Relaxed structures: PbNbO3

In PbNbO3, one Pb atom in 8 was replaced by Al or Ga. All runs used one cell of 40 atoms, in which the atoms and the lattice relaxed.

Al substituting for Pb in PbNbO3 (Pm-3m), 1 in 8, relaxed in r2SCAN (VASP):
{"group": "Pm-3m", "cell": {"a": 8.102}, "sites": [["Al", "1a", 0, 0, 0], ["Nb", "8g", 0.2494, 0.2494, 0.2494], ["O", "12i", 0, 0.2536, 0.2536], ["O", "12j", 0.2504, 0.2504, 0.5], ["Pb", "1b", 0.5, 0.5, 0.5], ["Pb", "3c", 0, 0.5, 0.5], ["Pb", "3d", 0, 0, 0.5]]}

Al substituting for Pb in PbNbO3 (Pm-3m), 1 in 8, relaxed in PBEsol (VASP):
{"group": "Pm-3m", "cell": {"a": 8.059}, "sites": [["Al", "1a", 0, 0, 0], ["Nb", "8g", 0.2493, 0.2493, 0.2493], ["O", "12i", 0, 0.2529, 0.2529], ["O", "12j", 0.2502, 0.2502, 0.5], ["Pb", "1b", 0.5, 0.5, 0.5], ["Pb", "3c", 0, 0.5, 0.5], ["Pb", "3d", 0, 0, 0.5]]}

Ga substituting for Pb in PbNbO3 (Pm-3m), 1 in 8, relaxed in r2SCAN (VASP):
{"group": "Pm-3m", "cell": {"a": 8.099}, "sites": [["Ga", "1a", 0, 0, 0], ["Nb", "8g", 0.2492, 0.2492, 0.2492], ["O", "12i", 0, 0.2532, 0.2532], ["O", "12j", 0.2502, 0.2502, 0.5], ["Pb", "1b", 0.5, 0.5, 0.5], ["Pb", "3c", 0, 0.5, 0.5], ["Pb", "3d", 0, 0, 0.5]]}

Ga substituting for Pb in PbNbO3 (Pm-3m), 1 in 8, relaxed in PBEsol (VASP):
{"group": "Pm-3m", "cell": {"a": 8.057}, "sites": [["Ga", "1a", 0, 0, 0], ["Nb", "8g", 0.2492, 0.2492, 0.2492], ["O", "12i", 0, 0.2529, 0.2529], ["O", "12j", 0.2502, 0.2502, 0.5], ["Pb", "1b", 0.5, 0.5, 0.5], ["Pb", "3c", 0, 0.5, 0.5], ["Pb", "3d", 0, 0, 0.5]]}
